Computed properties of TiSi5C5Sn (Pm)

This crystal was derived from GeSi5C5Sn (Pm; itself made from SiC by substitution) by replacing Ge by Ti.

VASP relaxed the cell in PBEsol, with PBE PAW potentials (C, Si, Ti_sv, Sn_d), a 520 eV cutoff, Gaussian smearing of 0.1 eV.

Computing times, on virtual CPUs of a shared server
Method | k-points | One run
PBEsol (VASP) | 5×10×4 | 3.3 min on 4 CPUs
One run is the wall time to compute the 12-atom cell from scratch, at fixed geometry with those k-points, plus any analysis of its bands, orbitals and charges, which differs between methods.

An atom moved by 1.4 Å as the cell relaxed, so its bonds may not be those that it was built with. The cell's proportions changed by 30% as it relaxed. The density of states is a broadened average over interpolated bands, and can be 20% or more from the value at the Fermi level itself. The formation energy's elemental references include diamond-cubic C.

The crystal is monoclinic (Pm). Its primitive cell in extended XYZ format, in Å:
12
Lattice="0 5.3146 -0.1606 3.0814 0 0 0 0.4033 -9.8992" pbc="T T T"
C 0 0.949 -1.194
C 0 3.748 -6.199
C 1.541 4.679 -3.658
C 0 2.001 -3.788
C 1.541 1.052 -6.224
Si 0 0.319 -2.936
Si 1.541 4.629 -5.586
Si 0 1.976 -5.643
Si 1.541 2.856 -3.111
Si 1.541 0.867 -8.094
Ti 1.541 1.845 -0.427
Sn 0 3.871 -8.389

In PBEsol it is unstable against its elements.

Method | Formation energy (eV/atom) | Volume per atom (Å³) | Density of states within 0.4 eV of E_F (states/eV per atom)
PBEsol | 0.099 | 13.49 | 0.24

It has no band gap in PBEsol, and the states at the Fermi level are mainly Ti d and Si p. The machine-learned potential SevenNet-l3i5 has no result, as it relaxes the crystal to another structure.